Tetragonal Pt5B from first principles

This crystal was built from Pd5B (I4/mmm) by replacing Pd by Pt.

How was it computed?
We optimised the atoms and lattice with plane-wave PBE in VASP, keeping the symmetry. For comparison we relaxed it with the machine-learned potential PET-OMat-S.

Computing times, on virtual CPUs of a shared server
Method | k-points | Work | Runs | Total CPU time
PBE (VASP) | 13×13×13 | 4 cells of 6 atoms, relaxed | 22 | 2.8 h
r2SCAN (VASP) | 13×13×13 | 2 cells of 6 atoms, fixed geometry | 7 | 33 min
PET-OMat-S | n/a | 4 cells of 6 atoms, relaxed, some with phonons and elastic constants | 50 | 0.4 min
This crystal was computed as one of a series. A total includes any relaxation, mostly from another method's geometry, and further runs for band edges, spin states, other properties or references, whose cells and meshes can differ.

A machine-learned potential finds that this structure, once disturbed, distorts and gains at least 38 meV per atom. The density of states is a broadened average over interpolated bands, and can be 20% or more from the value at the Fermi level itself.

What does the calculation predict?
Method | Formation energy (eV/atom) | Volume per atom (Å³) | Density of states at E_F (states/eV per atom)
PBE | −0.017 | 14.68 | 0.67
PET-OMat-S | −0.029 | 14.64 | n/a

It has no band gap in PBE, and the states at the Fermi level are mainly Pt d.

What is known of its stability?
At 0 K, PET-OMat-S finds it unstable against strain.

Where are the atoms?
Tetragonal, I4/mmm (No. 139), with a = 3.224 Å, c = 16.950 Å
B 2a (0, 0, 0)
Pt 4e (0, 0, 0.1169), 2b (0, 0, 1/2), 4e (0, 0, 0.2941)